Magnetic moments of Ag14Fe2O9 (P-3)

The starting structure is that of Na14Cd2O9 (P-3), with Cd replaced by Fe, and Na replaced by Ag.

VASP relaxed the atoms and the lattice in PBE+U, with PBE PAW potentials (O, Fe_pv, Ag), a 520 eV cutoff, Gaussian smearing of 0.05 eV, U = 5.3 eV on Fe d and 4×4×3 k-points along the computed cell's own vectors. r2SCAN was run once at that geometry, with no U, from the same starting spins. The spins are collinear and spin–orbit coupling is left out, so no moment has an orbital part. An atom's moment is the part within a sphere round it, so the atoms' moments needn't add up to the cell's. In a test, such moments on V to Ni lay typically 0.2 to 0.4 μB from measured ordered moments. In a test, a search of spin orders like the one below ended with antiparallel spins for three in four known antiferromagnets, and with parallel ones for seven in eight ferromagnets.

Computing times, on virtual CPUs of a shared Intel Xeon server
Method | k-points | Work | Runs | Total CPU time
PBE+U (VASP) | 4×4×3 | 1 cell of 25 atoms, relaxed | 5 | 2.8 h
r2SCAN (VASP) | 4×4×3 | 1 cell of 25 atoms, fixed geometry | 1 | 88 min
A total includes any relaxation, mostly from another method's geometry, and further runs for band edges, spin states, other properties or references, whose cells and meshes can differ.

A machine-learned potential finds that the relaxed structure, once disturbed, distorts and gains about 29 meV per atom or more. The atoms moved far, or the cell changed much in shape, as it relaxed. So its bonds may not be those of the starting structure. The PBE+U formation energy is against the pure elements, each relaxed by the same method but with no U on Fe. It includes the fitted corrections of Wang et al. (2021) that the Materials Project uses: −0.687 eV for each O and −2.256 eV for each Fe. In a test on known compounds, such values lay typically 0.05 eV per atom from measured enthalpies, and over 0.18 in one case of ten. It doesn't show whether the crystal is stable against other compounds.

Property | Method and value
Net spin moment of the 25-atom cell | PBE+U gives 0.00 μB, r2SCAN gives 0.00 μB
Formation energy | PBE+U gives −0.423 eV/atom
Volume | PBE+U gives 15.13 Å³ per atom

In PBE+U the state given has antiparallel spins that cancel, and a gap at the computed k-points. Its spins started with sizes of 5 μB on Fe. The crystal was first relaxed from a start with parallel spins, and one other pattern of signs was then tried at that geometry. That lay 14 meV per atom of Fe below the first state, so it was relaxed in its turn and is the one given. The first had parallel spins, with a net moment of 9.88 μB for this cell. An order that wasn't tried may lie lower. The relaxation kept the symmetry of the atoms and their starting spins. Any distortions of under 0.02 Å were then averaged out.

The crystal is trigonal (P-3). Its 25-atom cell in extended XYZ format, in Å:
25
Lattice="7.3476 0 0 -3.6738 6.3632 0 0 0 8.0885" pbc="T T T"
O -1.466 5.329 2.594
O 1.674 4.968 2.594
O -0.209 2.429 2.594
O 5.139 1.034 5.495
O 1.999 1.395 5.495
O 3.883 3.934 5.495
O 0 0 0
O 3.674 2.121 7.989
O 0 4.242 0.1
Fe 3.674 2.121 6.078
Fe 0 4.242 2.011
Ag 0.74 2.358 7.228
Ag 5.675 1.82 0.861
Ag 1.262 5.825 7.228
Ag 4.568 0.736 3.2
Ag -2.001 4.544 7.228
Ag 0 0 2.467
Ag 0 0 5.621
Ag 2.934 4.005 0.861
Ag -0.752 2.775 4.889
Ag 2.027 2.039 3.2
Ag 4.426 3.588 3.2
Ag -0.894 5.627 4.889
Ag 1.647 4.324 4.889
Ag 2.412 0.539 0.861

Spin moments in μB, in the same order of atoms:
PBE+U: −0.10 −0.10 −0.10 0.10 0.10 0.10 0.00 0.09 −0.09 4.16 −4.16 0.00 0.00 0.00 0.00 0.00 −0.02 0.02 0.00 0.00 0.00 0.00 0.00 0.00 0.00
r2SCAN: −0.14 −0.14 −0.14 0.14 0.14 0.14 0.00 0.12 −0.12 3.90 −3.90 0.00 0.00 0.00 0.00 0.00 −0.02 0.02 0.00 0.00 0.00 0.00 0.00 0.00 0.00